Computed properties of RuIrAg3Al5 (Cm)

This crystal was derived from Ir2Cu3Al5 (C2/m; itself made from AlCu by substitution) by replacing 50% of the Ir by Ru in an ordered pattern, then replacing Cu by Ag.

The geometry is from r2SCAN (our DFT code, 500 eV cutoff) under symmetry constraints. Values from the hybrid HSE06 (our DFT code) and the machine-learned potential SevenNet-0 follow a separate relaxation.

Computing times, on virtual CPUs of a shared AMD EPYC server
Method | k-points | One run
r2SCAN (our DFT code) | 9×9×9 | 3.8 min on 2 CPUs
r2SCAN (VASP) | 9×9×9 | not given
r2SCAN+SOC (our DFT code) | 9×9×9 | 6 min on 6 CPUs
HSE06 (our DFT code) | 9×9×9 | 2.6 min on 16 CPUs
SevenNet-0 | n/a | under 1 s on 1 CPU
One run is the wall time to compute the 10-atom cell from scratch, at fixed geometry with those k-points, plus any analysis of its bands, orbitals and charges, which differs between methods.

HSE06 tends to make a metal's bands too wide and its moments too large, so a GGA is often nearer to measurement. The density of states is a broadened average over interpolated bands, and can be 20% or more from the value at the Fermi level itself.

The crystal is monoclinic (Cm). Its primitive cell in POSCAR format:
RuIrAg3Al5
1.0
0 -4.1891 0
-6.3829 2.0945 -0.1022
-2.2959 2.0945 -6.2949
Al Ag Ru Ir
5 3 1 1
Direct
0.5005 0.5035 0.4975
0.1417 0.4571 0.8262
0.8608 0.5453 0.1762
0.3385 0.0176 0.6594
0.6587 0.9797 0.3378
0.9997 0.9978 0.0015
0.2501 0.2599 0.2403
0.7484 0.7374 0.7593
0.0971 0.7488 0.4455
0.9046 0.2527 0.5564

At 0 K, SevenNet-0 finds it unstable, with imaginary vibration at the zone centre (down to 33i cm⁻¹).

Property | Method and value
Formation energy (eV/atom) | r2SCAN gives −0.318, HSE06 gives −0.366, SevenNet-0 gives −0.371
Volume per atom (Å³) | r2SCAN gives 16.73, HSE06 gives 16.79, SevenNet-0 gives 17.24
Density of states at E_F (states/eV per atom) | r2SCAN gives 0.30, HSE06 gives 0.26

It has no band gap in r2SCAN. It has none in HSE06 either.